Crystal record: VMnCoNi (Pmmm)

VMnCoNi was derived from VRuCoPt (Pmmm) by replacing Pt by Ni, then replacing Ru by Mn.

How was it computed?
We optimised the atoms and lattice with plane-wave PBEsol in VASP, keeping the symmetry. For comparison we relaxed it with LDA (our DFT code).

Computing times, on virtual CPUs of a shared AMD EPYC server
Method | k-points | One run
PBEsol (VASP) | 11×12×11 | not given
LDA (our DFT code) | 11×12×11 | 33 s on 1 CPU
r2SCAN (our DFT code) | 11×12×11 | 2.2 min on 2 CPUs
PBEsol+DMFT (w2dynamics) | 16×16×16 | not given
One run is the wall time to compute the 4-atom cell from scratch, at fixed geometry with those k-points, plus any analysis of its bands, orbitals and charges, which differs between methods. DMFT's k-points and times are for primitive cells, which can have fewer atoms, and one run covers its bands and all the iterations of its loop.

The formation energy's elemental references include antiferromagnetic fcc Mn. The anisotropy is the energy with the spins across an axis, as a mean over such directions, less that with them along it. Here that axis is the orthorhombic axis of 3.56 Å. It is the spin-orbit part alone, with no dipolar or shape energy, for a perfectly ordered crystal at 0 K, from the magnetic force theorem on a finer k-mesh than the one listed (in the first method, 18×19×18). In tests on 17 metals, PBEsol gave the measured sign for 16, but came within a factor of two for only 10. Bulk VMnCoNi was computed with parallel spins. At its relaxed geometry under PBEsol, the lower of two antiparallel starts ends about 40 meV per magnetic atom higher, and no other order was tried. A review of the runs doubts the magnetocrystalline anisotropy (positive for an easy axis) from r2SCAN (our DFT code), as this method may have relaxed the cell to another structure than the given one.

Where are the atoms?
data_VMnCoNi
_symmetry_space_group_name_H-M 'Pmmm'
_symmetry_Int_Tables_number 47
_cell_length_a 3.448
_cell_length_b 3.534
_cell_length_c 3.556
_cell_angle_alpha 90
_cell_angle_beta 90
_cell_angle_gamma 90
loop_
_atom_site_label
_atom_site_fract_x
_atom_site_fract_y
_atom_site_fract_z
V1 0 0 0
Co1 0.5 0 0.5
Mn1 0.5 0.5 0
Ni1 0 0.5 0.5

What does the calculation predict?
Formation energy (eV/atom): LDA gives −0.199
Spin moment per atom (μB): LDA gives 0.27
Volume per atom (Å³): LDA gives 10.43
Magnetocrystalline anisotropy (positive for an easy axis), in meV/atom: LDA gives −0.013

The machine-learned potential MACE-MPA-0 disagrees on the volume per atom, giving 11.42 Å³. The hybrid HISS in our DFT code has no result, as its electronic state failed the program's own checks. The hybrid HSE06 in our DFT code has no result, as its electronic state failed the program's own checks. Dynamical mean-field theory (PBEsol+DMFT in w2dynamics; U = 7.3 eV and J = 0.88 eV on Co d; U = 6 eV and J = 0.76 eV on Mn d; U = 8.5 eV and J = 0.93 eV on Ni d; U = 4.9 eV and J = 0.64 eV on V d) describes the paramagnet at 600 K. Such results depend on U and J. The paramagnet is a metal whose quasiparticles are damped, so its mass enhancement is rough. It has a mass enhancement of 2.2 and unscreened d moments of up to 1.2 μB.

What is known of its stability?
At 0 K, PBEsol in our DFT code finds no imaginary vibration at the zone centre.